Triclinic Cs4CoGe2O7 from first principles

The starting structure is that of Rb4CuSi2O7 (P-1), with Cu replaced by Co, Si replaced by Ge, and Rb replaced by Cs.

Method
VASP relaxed the atoms and the lattice in PBE+U, with PBE PAW potentials (O, Co, Ge_d, Cs_sv), a 520 eV cutoff, Gaussian smearing of 0.05 eV, U = 3.32 eV on Co d and 4×4×4 k-points along the computed cell's own vectors. r2SCAN was run once at that geometry, with no U, from the same starting spins. The spins are collinear and spin–orbit coupling is left out, so no moment has an orbital part. An atom's moment is the part within a sphere round it, so the atoms' moments needn't add up to the cell's. In a test, such moments on V to Ni lay typically 0.2 to 0.4 μB from measured ordered moments. In a test, a search of spin orders like the one below ended with antiparallel spins for three in four known antiferromagnets, and with parallel ones for seven in eight ferromagnets.

Computing times, on virtual CPUs of a shared server
Method | k-points | Work | Runs | Total CPU time
PBE+U (VASP) | 4×4×4 | 1 cell of 14 atoms, relaxed | 9 | 12 h
r2SCAN (VASP) | 4×4×4 | 1 cell of 14 atoms, fixed geometry | 1 | 1.7 h
A total includes any relaxation, mostly from another method's geometry, and further runs for band edges, spin states, other properties or references, whose cells and meshes can differ.

The PBE+U formation energy is against the pure elements, each relaxed by the same method but with no U on Co. It includes the fitted corrections of Wang et al. (2021) that the Materials Project uses: −0.687 eV for each O and −1.638 eV for each Co. In a test on known compounds, such values lay typically 0.05 eV per atom from measured enthalpies, and over 0.18 in one case of ten. It doesn't show whether the crystal is stable against other compounds.

Structure
The crystal is triclinic (P-1). Its 14-atom cell in POSCAR format:
Cs4CoGe2O7
1.0
6.7521 -0.0321 0.0144
-2.414 7.3393 -0.0302
-1.3405 -3.8746 6.6062
O Co Ge Cs
7 1 2 4
Direct
0.4854 0.257 0.2467
0.804 0.717 0.5593
0.196 0.283 0.4407
0.7952 0.1418 0.7628
0.2048 0.8582 0.2372
0.5146 0.743 0.7533
0 0 0
0.5 0.5 0.5
0.221 0.0831 0.2273
0.779 0.9169 0.7727
0.3201 0.0815 0.7197
0.6799 0.9185 0.2803
0.9367 0.4553 0.2227
0.0633 0.5447 0.7773

Spin moments in μB, in the same order of atoms:
PBE+U: 0.07 0.06 0.06 0.00 0.00 0.07 0.00 2.66 0.00 0.00 0.00 0.00 0.00 0.00
r2SCAN: 0.09 0.08 0.08 0.00 0.00 0.09 0.00 2.63 0.00 0.00 0.00 0.00 0.00 0.00

Results
Property | Method and value
Net spin moment of the 14-atom cell | PBE+U gives 3.00 μB, r2SCAN gives 3.00 μB
Formation energy | PBE+U gives −1.941 eV/atom
Volume | PBE+U gives 23.31 Å³ per atom

In PBE+U the state given has parallel spins, and a gap at the computed k-points. Its spins started with sizes of 4 μB on Co. The crystal was first relaxed from a start with parallel spins, and two other patterns of signs were then tried at that geometry. The first state is the one given. The nearest other had antiparallel spins that cancel, and lay within 1 meV per atom of Co of it, above or below. So small a difference leaves the true order open. The relaxation kept the symmetry of the atoms and their starting spins. Any distortions of under 0.02 Å were then averaged out.